Relaxed structures from a DFT study of Ti on Be's site in BeO (P63mc)

They can include metastable forms and reference structures, such as a clean host or a free molecule. Learned potentials proposed many of the starting structures, and made any amorphous part.

A periodic cell (Be51O52Ti, charge +2), relaxed in r2SCAN:
104
Lattice="6.7271 6.991 0 -2.6908 9.3213 0 4.0363 2.3303 8.741" pbc="T T T"
Be 1.433 3.981 0.026
Be 5.323 6.095 0.027
Be 0.01 6.21 0.003
Be 2.689 6.226 0.005
Be -1.306 8.42 0.023
Be 1.335 8.535 0.004
Be 3.909 8.57 0.021
Be 0.133 10.888 0.028
Be 2.702 10.887 0.008
Be 5.305 10.98 0.023
Be 1.345 13.187 0.009
Be 4.019 13.212 0.007
O 0 6.213 1.648
O -1.344 8.544 1.645
O 1.341 8.545 1.649
O 4.032 8.546 1.644
O 5.386 10.885 1.645
O 1.347 3.884 1.652
O 4.03 3.876 1.661
O 2.692 6.216 1.655
O 5.37 6.213 1.653
O 6.724 8.544 1.699
O 0.002 10.869 1.653
O 2.701 10.876 1.656
O 4.03 13.213 1.655
Be 2.697 3.106 2.205
Be 4.018 5.424 2.199
Be 1.346 5.456 2.193
Be 5.302 7.729 2.242
Be 0.013 7.755 2.198
Be 2.674 7.766 2.195
Be -1.274 10.051 2.244
Be 1.367 10.089 2.194
Be 4.036 10.104 2.201
Be 6.724 10.185 2.242
Be 2.69 12.428 2.193
Be 5.379 12.451 2.196
Be 4.034 14.754 2.199
O 1.344 5.441 3.83
O -0.001 7.765 3.835
O 2.688 7.773 3.832
O 5.375 7.765 3.839
O 8.075 7.761 3.841
O 1.345 10.095 3.83
O 4.039 10.097 3.833
O 6.724 10.104 3.839
O 5.382 12.428 3.833
O 4.04 14.76 3.831
O 2.694 3.109 3.86
O 4.036 5.43 3.858
O 2.685 12.43 3.857
Be 4.038 3.882 4.348
Be 1.334 3.9 4.362
Be 2.676 6.228 4.354
Be 5.397 6.214 4.363
Be 1.339 8.543 4.371
Be 4.027 8.548 4.377
Be 6.726 8.546 4.374
Be 0.005 10.859 4.364
Be 2.691 10.858 4.354
Be 5.371 10.882 4.379
Be 4.05 13.21 4.355
Be 6.726 13.207 4.371
Be 5.386 15.523 4.38
O 2.68 6.229 6.005
O 5.396 6.222 6.008
O 4.037 8.539 6.021
O 9.41 8.531 6.009
O 1.341 8.55 6.022
O 6.731 8.55 6.015
O 2.69 10.857 6.006
O 5.372 10.877 6.022
O 8.057 10.885 6.007
O 4.053 13.207 6.008
O 6.734 13.208 6.022
O 5.379 15.528 6.025
O 4.035 3.884 6.147
Be 2.614 3.067 6.442
Be 4.035 5.524 6.439
Be 2.765 12.383 6.436
Be 8.058 7.749 6.546
Be 2.681 7.789 6.546
Be 5.391 7.784 6.544
Be 1.339 10.088 6.541
Be 4.044 10.082 6.546
Be 6.707 10.099 6.544
Be 5.406 12.427 6.545
Be 8.067 12.439 6.54
Be 4.047 14.757 6.542
Be 6.728 14.759 6.552
O 6.714 5.416 8.214
O 4.041 5.628 8.158
O 8.047 7.731 8.207
O 2.672 7.806 8.208
O 5.397 7.79 8.203
O 9.254 10.005 8.159
O 4.047 10.073 8.203
O 6.698 10.098 8.201
O 2.857 12.334 8.157
O 5.424 12.422 8.207
O 8.092 12.427 8.212
O 6.726 14.76 8.212
O 8.059 17.112 8.213
Ti 4.02 3.884 8.608

A periodic cell (Be51O52Ti, atomic moments summing to 1.7 μB), relaxed in r2SCAN:
104
Lattice="6.7271 6.991 0 -2.6908 9.3213 0 4.0363 2.3303 8.741" pbc="T T T"
Be 1.371 3.967 0.002
Be 5.298 6.149 0.003
Be 0.096 10.838 0.003
Be 2.731 10.879 0.005
Be 5.366 10.975 0
Be 1.325 13.169 0.006
Be 4.013 13.239 0.004
O 0 6.21 1.65
O -1.345 8.541 1.645
O 1.338 8.546 1.649
O 4.031 8.547 1.646
O 5.384 10.884 1.647
O 1.35 3.885 1.653
O 4.031 3.875 1.661
O 2.696 6.218 1.656
O 5.368 6.211 1.654
O 0.005 10.871 1.653
O 2.701 10.88 1.657
O 4.027 13.213 1.656
O 6.726 8.545 1.851
Be 2.69 3.102 2.195
Be 1.346 5.441 2.185
Be 4.03 5.429 2.197
Be 0 7.765 2.187
Be 2.686 7.772 2.186
Be 5.372 7.767 2.223
Be -1.342 10.091 2.223
Be 1.351 10.095 2.185
Be 4.044 10.099 2.184
Be 6.726 10.106 2.223
Be 2.687 12.431 2.196
Be 5.381 12.435 2.186
Be 4.033 14.766 2.182
O 1.343 5.443 3.825
O 0 7.765 3.833
O 2.687 7.773 3.83
O 1.348 10.093 3.825
O 4.042 10.096 3.83
O 5.383 12.431 3.829
O 4.038 14.763 3.825
O 2.693 3.107 3.856
O 4.032 5.427 3.856
O 5.362 7.76 3.864
O 8.085 7.754 3.864
O 6.724 10.118 3.864
O 2.684 12.431 3.855
Be 1.336 3.897 4.368
Be 4.033 3.881 4.403
Be 2.68 6.224 4.358
Be 5.389 6.215 4.368
Be 1.341 8.545 4.368
Be 4.03 8.543 4.377
Be 6.727 8.546 4.366
Be 0.003 10.861 4.368
Be 2.692 10.861 4.356
Be 5.376 10.881 4.377
Be 4.046 13.213 4.356
Be 6.728 13.207 4.368
Be 5.383 15.528 4.378
O 2.673 6.238 5.992
O 5.406 6.226 6
O 4.036 8.537 6.023
O 9.41 8.519 5.999
O 1.336 8.552 6.017
O 6.733 8.553 6.021
O 2.692 10.845 5.99
O 5.368 10.88 6.023
O 8.048 10.892 6
O 4.064 13.21 5.99
O 6.736 13.209 6.017
O 5.379 15.522 6.024
O 4.036 3.883 6.133
Be 4.037 5.544 6.525
Be 9.323 10.046 6.526
Be 1.338 10.104 6.548
Be 2.784 12.373 6.52
Be 8.081 12.435 6.548
Be 4.035 14.748 6.55
Be 8.06 7.747 6.554
Be 2.676 7.789 6.555
Be 5.394 7.78 6.555
Be 4.038 10.082 6.556
Be 6.709 10.104 6.554
Be 5.404 12.431 6.555
Be 6.727 14.758 6.555
O 4.037 5.782 8.118
O 9.115 9.925 8.119
O 2.994 12.254 8.113
O 6.704 5.403 8.209
O 8.029 7.693 8.209
O 2.646 7.84 8.207
O 5.417 7.813 8.206
O 4.059 10.041 8.204
O 6.666 10.104 8.205
O 5.468 12.43 8.208
O 8.111 12.426 8.207
O 6.726 14.759 8.211
O 8.055 17.126 8.209
Ti 4.037 3.879 8.549
Be 4.046 8.534 8.737
Be 6.729 8.558 8.739
Be 2.752 10.809 8.739
Be 5.366 10.87 8.737
Be 7.983 10.856 8.739

A periodic cell (Be51O52Ti, charge -2, atomic moments summing to 1.6 μB), relaxed in r2SCAN:
104
Lattice="6.7271 6.991 0 -2.6908 9.3213 0 4.0363 2.3303 8.741" pbc="T T T"
Be 1.359 3.845 0.006
Be -1.274 8.409 0.019
Be 0.005 10.876 0.016
Be 5.299 11.002 0.02
O 0.01 6.196 1.649
O 5.381 6.222 1.649
O 1.344 8.542 1.646
O 4.027 8.556 1.643
O 1.352 3.894 1.67
O 4.055 3.893 1.668
O 2.703 6.221 1.65
O -1.337 8.51 1.662
O 0.019 10.864 1.672
O 2.695 10.884 1.656
O 5.356 10.895 1.665
O 4.031 13.218 1.66
O 6.729 8.547 1.756
Be 2.691 3.102 2.169
Be 1.356 5.433 2.179
Be 4.044 5.439 2.192
Be 0.008 7.755 2.189
Be 2.694 7.77 2.179
Be 5.397 7.787 2.175
Be -1.355 10.099 2.176
Be 1.348 10.096 2.182
Be 4.034 10.103 2.189
Be 6.726 10.087 2.171
Be 2.69 12.436 2.2
Be 5.384 12.436 2.189
Be 4.038 14.769 2.194
O 2.669 3.096 3.812
O 1.351 5.441 3.823
O 4.038 5.433 3.833
O 0.018 7.757 3.822
O 2.696 7.772 3.824
O 5.37 7.775 3.828
O 8.074 7.759 3.83
O 1.35 10.093 3.825
O 4.035 10.099 3.834
O 6.713 10.112 3.839
O 2.686 12.433 3.841
O 5.393 12.432 3.823
O 4.041 14.762 3.822
Be 1.329 3.888 4.352
Be 4.001 3.869 4.386
Be 2.697 6.215 4.376
Be 5.399 6.225 4.363
Be 1.348 8.544 4.374
Be 4.039 8.542 4.376
Be 6.731 8.544 4.353
Be -0.011 10.859 4.356
Be 2.687 10.878 4.382
Be 5.377 10.881 4.374
Be 4.052 13.221 4.367
Be 6.736 13.211 4.372
Be 5.389 15.534 4.415
O 3.883 3.816 5.984
O 2.672 6.233 5.988
O 5.398 6.283 5.955
O 4.043 8.542 6.016
O 9.405 8.521 5.985
O 1.368 8.554 6.007
O 6.738 8.559 6.007
O 2.689 10.852 5.994
O 5.369 10.874 6.019
O 8.012 10.891 5.987
O 4.108 13.173 5.957
O 6.747 13.213 6.008
O 5.48 15.574 5.978
Be 8.07 7.709 6.535
Be 9.302 10.042 6.497
Be 1.345 10.115 6.536
Be 6.703 10.099 6.55
Be 8.088 12.443 6.539
Be 6.709 14.784 6.536
Be 4.135 5.488 6.589
Be 2.689 7.772 6.557
Be 5.412 7.772 6.554
Be 4.026 10.091 6.561
Be 5.408 12.444 6.558
Be 2.788 12.485 6.597
Be 6.216 5.134 6.814
O 9.166 9.977 8.122
O 3.922 5.909 8.16
O 8.072 7.742 8.206
O 5.449 7.784 8.2
O 2.626 7.875 8.211
O 4.093 9.983 8.207
O 6.686 10.105 8.201
O 3.063 12.095 8.165
O 5.464 12.434 8.204
O 8.077 12.44 8.202
O 6.759 14.77 8.209
O 8.054 17.119 8.204
Ti 4.197 3.968 8.306
O 6.854 5.474 8.262
Be 4.074 8.484 8.724
Be 6.744 8.545 8.723
Be 9.372 8.537 8.731
Be 5.368 10.875 8.722
Be 8.018 10.872 8.729
Be 6.74 13.219 8.732
Be 5.426 15.546 8.731
Be 8.047 15.584 8.738

A periodic cell (Be51O52Ti, charge -2, atomic moments summing to 2.9 μB), relaxed in r2SCAN:
104
Lattice="6.7271 6.991 0 -2.6908 9.3213 0 4.0363 2.3303 8.741" pbc="T T T"
Be 1.336 3.753 0.009
Be 5.466 6.302 0.008
Be -1.419 8.572 0
Be -0.065 10.923 0.006
O 4.014 8.549 1.646
O 5.377 10.892 1.649
O 1.357 3.895 1.693
O 4.039 3.881 1.656
O 0.007 6.197 1.653
O 2.696 6.216 1.656
O 5.362 6.206 1.689
O -1.322 8.503 1.689
O 1.34 8.539 1.653
O 0.05 10.877 1.696
O 2.709 10.881 1.662
O 4.027 13.212 1.654
O 6.661 8.583 1.941
Be -1.377 10.116 2.116
Be 2.693 3.099 2.191
Be 1.35 5.436 2.174
Be 4.033 5.429 2.183
Be 0.004 7.754 2.179
Be 2.686 7.768 2.171
Be 5.362 7.766 2.22
Be 1.355 10.091 2.177
Be 4.05 10.096 2.174
Be 6.724 10.115 2.223
Be 2.688 12.432 2.181
Be 5.383 12.435 2.172
Be 4.038 14.776 2.179
O 1.344 5.45 3.827
O 0.007 7.758 3.836
O 2.69 7.77 3.825
O 1.353 10.083 3.823
O 4.049 10.09 3.825
O 2.688 12.429 3.839
O 5.384 12.432 3.82
O 4.037 14.769 3.825
O 2.695 3.113 3.856
O 4.029 5.422 3.852
O 5.346 7.753 3.884
O 8.086 7.762 3.852
O 6.718 10.138 3.886
Be 2.694 10.85 4.339
Be 4.053 13.222 4.34
Be 1.336 3.902 4.37
Be 4.033 3.879 4.402
Be 2.682 6.22 4.356
Be 5.381 6.212 4.374
Be 1.345 8.536 4.359
Be 4.032 8.538 4.389
Be 6.728 8.546 4.351
Be -0.004 10.862 4.355
Be 5.374 10.886 4.388
Be 6.727 13.207 4.368
Be 5.391 15.549 4.357
O 2.69 10.821 5.945
O 4.083 13.229 5.945
O 2.664 6.232 5.976
O 5.403 6.218 5.997
O 1.339 8.534 5.993
O 4.033 8.53 6.029
O 9.417 8.533 5.986
O 6.73 8.552 6.022
O 5.356 10.883 6.029
O 8.042 10.903 5.989
O 6.728 13.211 6.01
O 5.397 15.542 6
O 4.044 3.881 6.084
Be 4.03 5.51 6.545
Be 1.339 10.092 6.53
Be 9.348 10.074 6.543
Be 2.795 12.368 6.466
Be 4.055 14.762 6.537
Be 2.678 7.775 6.561
Be 5.395 7.76 6.585
Be 8.079 7.769 6.573
Be 4.023 10.081 6.591
Be 6.705 10.103 6.562
Be 5.386 12.438 6.587
Be 8.069 12.437 6.55
Be 6.726 14.762 6.551
O 3.133 12.171 7.951
O 3.955 5.78 8.082
O 9.076 10.01 8.083
O 8.055 17.023 8.145
O 6.813 5.468 8.15
O 8.075 7.745 8.208
O 2.646 7.821 8.203
O 5.42 7.768 8.214
O 4.051 10.012 8.215
O 6.646 10.099 8.203
O 5.468 12.434 8.216
O 8.07 12.447 8.197
O 6.737 14.755 8.201
Ti 4.196 3.795 8.621
Be 4.059 8.514 8.729
Be 6.736 8.533 8.724
Be 5.335 10.876 8.726
Be 7.977 10.877 8.72
Be 6.735 13.21 8.739
Be 9.382 13.278 8.726
Be 8.056 15.547 8.727
Be 5.4 15.552 8.724

A periodic cell (Be51O52Ti, charge -4), relaxed in r2SCAN:
104
Lattice="6.7271 6.991 0 -2.6908 9.3213 0 4.0363 2.3303 8.741" pbc="T T T"
Be 1.362 3.982 0.07
Be 5.309 6.155 0.071
Be -1.284 8.471 0.09
Be 3.941 8.527 0.089
Be 0.097 10.821 0.072
Be 5.361 10.982 0.09
O 4.04 3.881 1.621
O 0.007 6.2 1.649
O 2.686 6.248 1.613
O 1.326 8.543 1.648
O 2.694 10.853 1.613
O 4.052 13.211 1.613
O 1.376 3.931 1.701
O 5.401 6.175 1.705
O -1.342 8.486 1.732
O 3.987 8.573 1.737
O 0.046 10.87 1.702
O 5.335 10.905 1.737
O 6.731 8.553 1.77
Be 2.672 3.091 2.139
Be 4.03 5.473 2.122
Be 2.731 12.402 2.085
Be 1.354 5.458 2.206
Be 0.002 7.752 2.226
Be 2.671 7.781 2.213
Be 5.389 7.776 2.181
Be -1.351 10.09 2.19
Be 1.359 10.091 2.204
Be 4.018 10.11 2.227
Be 6.723 10.102 2.184
Be 5.378 12.442 2.21
Be 4.039 14.734 2.223
O 2.631 3.076 3.707
O 4.021 5.505 3.689
O 2.756 12.382 3.665
O 1.348 5.455 3.825
O 0.011 7.761 3.826
O 2.689 7.773 3.827
O 5.375 7.774 3.842
O 8.07 7.76 3.834
O 1.356 10.091 3.826
O 6.712 10.115 3.842
O 5.387 12.431 3.826
O 4.032 14.741 3.843
O 4.039 10.091 3.852
Be 4.041 3.879 3.966
Be 1.342 3.896 4.363
Be 2.691 6.215 4.373
Be 5.381 6.211 4.364
Be 1.343 8.537 4.444
Be 4.032 8.537 4.39
Be 6.732 8.546 4.367
Be -0.002 10.872 4.362
Be 2.687 10.872 4.372
Be 5.381 10.886 4.389
Be 4.032 13.197 4.372
Be 6.727 13.216 4.444
Be 5.389 15.532 4.438
O 4.06 3.882 5.405
O 2.749 6.209 5.96
O 5.376 6.242 5.956
O 1.37 8.412 5.987
O 4.046 8.54 6.021
O 6.728 8.56 6.011
O 9.396 8.595 5.953
O 2.719 10.866 5.96
O 5.371 10.868 6.02
O 8.054 10.859 5.954
O 4.005 13.154 5.962
O 6.601 13.25 5.986
O 5.484 15.62 5.985
Be 2.966 3.252 6.401
Be 4.036 5.136 6.411
Be 2.441 12.584 6.423
Be 2.661 7.733 6.523
Be 5.394 7.737 6.528
Be 8.117 7.76 6.513
Be 4.002 10.105 6.539
Be 6.753 10.126 6.531
Be 5.37 12.468 6.52
Be 6.728 14.757 6.479
Be 6.106 5.078 6.784
Be 1.345 10.823 6.783
Be 8.711 12.059 6.79
O 8.042 7.702 8.205
O 2.649 7.828 8.206
O 5.432 7.815 8.193
O 4.048 10.026 8.21
O 6.66 10.127 8.2
O 5.454 12.428 8.202
O 6.729 14.755 8.203
Ti 4.028 3.885 8.27
O 6.689 5.396 8.278
O 8.128 12.415 8.278
O 8.059 17.141 8.27
O 4.03 5.81 8.471
O 9.088 9.921 8.478
O 3.005 12.232 8.462
Be 4.046 8.512 8.714
Be 6.742 8.578 8.694
Be 5.346 10.877 8.713
Be 6.771 13.195 8.668
Be 5.361 15.496 8.662
Be 8.056 15.577 8.669

A periodic cell (Be51O52Ti, charge -3, atomic moments summing to 0.8 μB), relaxed in r2SCAN:
104
Lattice="6.7271 6.991 0 -2.6908 9.3213 0 4.0363 2.3303 8.741" pbc="T T T"
Be 1.339 3.954 0.032
Be 5.306 6.19 0.027
Be 3.951 8.549 0.021
Be 5.349 10.959 0.023
Be -1.251 8.431 0.105
Be 0.146 10.818 0.091
O 4.038 3.888 1.625
O 2.683 6.232 1.618
O 2.708 10.865 1.635
O 4.041 13.208 1.632
O 1.344 3.903 1.663
O 0.011 6.193 1.651
O 5.391 6.216 1.659
O -1.333 8.474 1.744
O 1.338 8.541 1.653
O 4.016 8.561 1.68
O 0.065 10.874 1.718
O 5.361 10.887 1.684
O 6.743 8.544 1.796
Be 2.673 3.093 2.146
Be 4.036 5.473 2.126
Be 2.711 12.418 2.13
Be 1.354 5.439 2.192
Be 0.013 7.744 2.228
Be 2.687 7.773 2.198
Be 5.396 7.781 2.198
Be -1.328 10.079 2.207
Be 1.369 10.088 2.219
Be 4.04 10.1 2.203
Be 6.725 10.089 2.202
Be 5.382 12.431 2.191
Be 4.035 14.746 2.213
O 2.632 3.079 3.723
O 4.035 5.504 3.704
O 2.714 12.409 3.728
O 1.359 5.439 3.824
O 0.018 7.742 3.838
O 2.701 7.769 3.825
O 5.381 7.772 3.848
O 8.082 7.751 3.849
O 1.361 10.085 3.837
O 4.049 10.092 3.833
O 5.396 12.425 3.822
O 4.03 14.748 3.836
O 6.721 10.111 3.855
Be 4.003 3.904 4.073
Be 1.358 3.879 4.38
Be 2.709 6.212 4.378
Be 5.385 6.208 4.365
Be 1.354 8.537 4.441
Be 4.038 8.537 4.383
Be 6.741 8.538 4.371
Be 0.007 10.868 4.371
Be 2.692 10.87 4.369
Be 5.384 10.877 4.385
Be 4.037 13.203 4.363
Be 6.739 13.203 4.392
Be 5.391 15.523 4.433
O 3.903 3.97 5.527
O 2.739 10.87 5.948
O 4.062 13.16 5.945
O 2.69 6.202 5.998
O 5.371 6.236 5.972
O 1.373 8.425 5.992
O 4.048 8.534 6.014
O 6.735 8.548 6.016
O 9.397 8.576 5.975
O 5.382 10.864 6.02
O 8.049 10.893 6.001
O 6.725 13.181 6.013
O 5.487 15.582 5.991
Be 2.401 12.601 6.396
Be 2.853 3.147 6.522
Be 4.083 5.287 6.521
Be 5.397 7.743 6.534
Be 8.11 7.734 6.52
Be 2.67 7.756 6.535
Be 4.012 10.1 6.543
Be 6.746 10.103 6.545
Be 5.367 12.437 6.537
Be 8.1 12.421 6.535
Be 6.747 14.793 6.509
Be 6.161 5.054 6.776
Be 1.388 10.794 6.778
O 8.044 7.713 8.205
O 2.65 7.829 8.214
O 5.423 7.791 8.197
O 4.069 10 8.206
O 6.663 10.111 8.204
O 5.491 12.43 8.201
O 8.095 12.439 8.214
O 6.73 14.764 8.207
O 6.697 5.386 8.282
O 3.998 5.779 8.267
O 9.098 9.969 8.261
O 8.07 17.145 8.277
Ti 4.171 3.809 8.355
O 3.118 12.168 8.483
Be 4.049 8.503 8.72
Be 6.73 8.563 8.704
Be 5.353 10.87 8.723
Be 6.773 13.213 8.715
Be 5.361 15.506 8.684
Be 8.056 15.582 8.693

A periodic cell (Be51O52Ti, charge -1, atomic moments summing to 2.4 μB), relaxed in r2SCAN:
104
Lattice="6.7271 6.991 0 -2.6908 9.3213 0 4.0363 2.3303 8.741" pbc="T T T"
Be 5.398 6.226 0.006
Be -1.408 8.58 0.003
Be 2.738 10.873 0.006
Be 5.391 10.951 0
Be 1.338 13.185 0.004
O 4.027 8.547 1.645
O 1.356 3.891 1.658
O 4.034 3.87 1.665
O 0.001 6.207 1.653
O 2.697 6.219 1.657
O 5.361 6.199 1.683
O -1.339 8.533 1.677
O 1.335 8.546 1.654
O 0.01 10.874 1.655
O 2.704 10.877 1.661
O 5.385 10.885 1.653
O 4.028 13.206 1.66
O 6.728 8.571 1.878
Be 2.69 3.101 2.193
Be 1.349 5.443 2.178
Be 4.033 5.428 2.195
Be -0.005 7.765 2.183
Be 2.689 7.771 2.181
Be 5.394 7.768 2.2
Be -1.36 10.096 2.202
Be 1.348 10.094 2.183
Be 4.049 10.094 2.183
Be 6.73 10.105 2.22
Be 2.689 12.43 2.196
Be 5.381 12.434 2.183
Be 4.033 14.77 2.182
O 1.347 5.448 3.823
O 0.002 7.762 3.837
O 2.691 7.772 3.828
O 1.351 10.091 3.824
O 4.043 10.095 3.831
O 5.385 12.431 3.829
O 4.039 14.764 3.832
O 2.691 3.107 3.854
O 4.031 5.424 3.859
O 5.362 7.761 3.869
O 8.088 7.753 3.867
O 6.721 10.127 3.871
O 2.686 12.43 3.854
Be 1.334 3.9 4.366
Be 4.032 3.881 4.415
Be 2.686 6.221 4.362
Be 5.387 6.217 4.371
Be 1.344 8.54 4.364
Be 4.036 8.542 4.381
Be 6.729 8.548 4.361
Be 0.001 10.859 4.367
Be 2.692 10.862 4.361
Be 5.375 10.883 4.383
Be 4.047 13.216 4.356
Be 6.73 13.207 4.368
Be 5.386 15.532 4.378
O 2.678 6.233 5.994
O 5.41 6.228 6.003
O 1.34 8.535 6.002
O 4.035 8.538 6.027
O 9.413 8.516 5.989
O 6.735 8.556 6.024
O 2.688 10.845 5.986
O 5.359 10.883 6.027
O 8.037 10.901 5.984
O 4.075 13.223 5.977
O 6.738 13.208 6.014
O 5.387 15.527 6.026
O 4.035 3.887 6.113
Be 9.311 10.043 6.529
Be 1.337 10.09 6.548
Be 2.789 12.379 6.53
Be 8.084 12.432 6.549
Be 4.045 5.532 6.55
Be 2.68 7.78 6.56
Be 5.397 7.782 6.564
Be 8.071 7.755 6.575
Be 4.023 10.088 6.581
Be 6.703 10.107 6.562
Be 5.402 12.434 6.563
Be 4.042 14.754 6.554
Be 6.73 14.756 6.556
O 4.053 5.779 8.125
O 9.007 9.924 8.072
O 3.084 12.282 8.077
O 6.721 5.42 8.21
O 8.045 7.694 8.218
O 2.652 7.814 8.207
O 5.419 7.821 8.209
O 4.02 10.05 8.214
O 6.624 10.112 8.208
O 5.49 12.433 8.21
O 8.114 12.426 8.205
O 6.726 14.739 8.21
O 8.045 17.021 8.167
Ti 4.01 3.787 8.522
Be 5.402 6.287 8.74
Be 4.036 8.548 8.734
Be 6.742 8.559 8.732
Be 5.326 10.871 8.734
Be 7.958 10.857 8.731
Be 4.143 13.188 8.738
Be 8.054 15.538 8.739

A periodic cell (Be51O52Ti, charge +1, atomic moments summing to 0.9 μB), relaxed in r2SCAN:
104
Lattice="6.7271 6.991 0 -2.6908 9.3213 0 4.0363 2.3303 8.741" pbc="T T T"
Be 1.4 3.967 0.016
Be 5.303 6.109 0.021
Be 2.685 6.224 0.004
Be -1.294 8.468 0.012
Be 1.332 8.542 0.001
Be 3.911 8.552 0.017
Be 0.114 10.868 0.018
Be 2.724 10.884 0.007
Be 5.355 10.972 0.011
Be 1.337 13.175 0.008
Be 4.022 13.226 0.006
O 0.002 6.213 1.648
O -1.345 8.544 1.645
O 1.34 8.546 1.65
O 4.027 8.546 1.648
O 5.387 10.882 1.645
O 1.352 3.885 1.654
O 4.032 3.878 1.663
O 2.694 6.215 1.657
O 5.367 6.207 1.655
O 0.006 10.874 1.656
O 2.7 10.879 1.656
O 4.029 13.212 1.655
O 6.719 8.539 1.764
Be 2.694 3.105 2.201
Be 1.345 5.446 2.19
Be 4.023 5.427 2.204
Be 5.345 7.75 2.232
Be 0.005 7.763 2.192
Be 2.678 7.767 2.193
Be -1.324 10.079 2.221
Be 1.355 10.093 2.191
Be 4.04 10.103 2.19
Be 6.725 10.125 2.219
Be 2.689 12.43 2.195
Be 5.383 12.439 2.188
Be 4.036 14.759 2.19
O 1.345 5.441 3.83
O -0.001 7.765 3.834
O 2.688 7.773 3.833
O 8.076 7.76 3.848
O 1.349 10.095 3.831
O 4.041 10.097 3.83
O 6.724 10.105 3.847
O 5.383 12.429 3.829
O 4.039 14.763 3.828
O 2.696 3.108 3.864
O 4.033 5.425 3.865
O 5.371 7.764 3.85
O 2.684 12.433 3.86
Be 1.332 3.896 4.361
Be 4.036 3.881 4.375
Be 2.678 6.226 4.359
Be 5.393 6.216 4.366
Be 1.341 8.544 4.369
Be 4.03 8.546 4.376
Be 6.726 8.546 4.373
Be 0.002 10.857 4.361
Be 2.694 10.861 4.355
Be 5.376 10.881 4.373
Be 4.051 13.213 4.354
Be 6.728 13.207 4.367
Be 5.385 15.528 4.375
O 2.678 6.233 6.002
O 5.404 6.226 6.003
O 4.037 8.538 6.021
O 9.409 8.523 6.003
O 1.339 8.553 6.02
O 6.733 8.552 6.022
O 2.693 10.854 6
O 5.37 10.881 6.021
O 8.049 10.887 6.003
O 4.063 13.211 5.996
O 6.737 13.21 6.019
O 5.382 15.527 6.022
O 4.032 3.88 6.172
Be 4.039 5.548 6.496
Be 9.318 10.043 6.474
Be 1.342 10.097 6.544
Be 4.042 10.081 6.549
Be 6.701 10.102 6.549
Be 2.79 12.376 6.487
Be 8.073 12.438 6.544
Be 4.046 14.755 6.547
Be 8.058 7.745 6.551
Be 2.679 7.79 6.55
Be 5.393 7.784 6.551
Be 5.408 12.431 6.551
Be 6.729 14.76 6.554
O 4.059 5.702 8.135
O 9.151 9.952 8.147
O 2.94 12.315 8.134
O 6.718 5.414 8.211
O 8.033 7.709 8.21
O 2.665 7.822 8.205
O 5.404 7.802 8.206
O 4.05 10.068 8.202
O 6.675 10.1 8.204
O 5.45 12.43 8.209
O 8.111 12.422 8.209
O 6.732 14.761 8.211
O 8.057 17.129 8.21
Ti 3.989 3.843 8.532
Be 4.046 8.544 8.74
